Relaxed structures: SnS

Biaxial strain was applied to SnS in the (010) plane. Positive strain is tensile. The atoms and the rest of the lattice relaxed, so that the only stress is the imposed one.

SnS (Pnma), -0.8% biaxial strain in the (010) plane, relaxed in PBEsol (VASP):
{"group": "Pnma", "cell": {"a": 11.049, "b": 4.008, "c": 4.195}, "sites": [["S", "4c", 0.1465, 0.25, 0.5208], ["Sn", "4c", 0.1185, 0.75, 0.1034]]}

SnS (Pnma), -1.6% biaxial strain in the (010) plane, relaxed in PBEsol (VASP):
{"group": "Pnma", "cell": {"a": 10.96, "b": 4.03, "c": 4.161}, "sites": [["S", "4c", 0.1456, 0.25, 0.5194], ["Sn", "4c", 0.1179, 0.75, 0.1]]}

SnS (Pnma), -2.4% biaxial strain in the (010) plane, relaxed in PBEsol (VASP):
{"group": "Pnma", "cell": {"a": 10.87, "b": 4.053, "c": 4.127}, "sites": [["S", "4c", 0.1447, 0.25, 0.5177], ["Sn", "4c", 0.1174, 0.75, 0.0964]]}

SnS (Pnma), -2.4% biaxial strain in the (010) plane, other dimensions held, relaxed in PBEsol (VASP):
{"group": "Pnma", "cell": {"a": 10.87, "b": 3.988, "c": 4.127}, "sites": [["S", "4c", 0.1448, 0.25, 0.5204], ["Sn", "4c", 0.1171, 0.75, 0.0946]]}
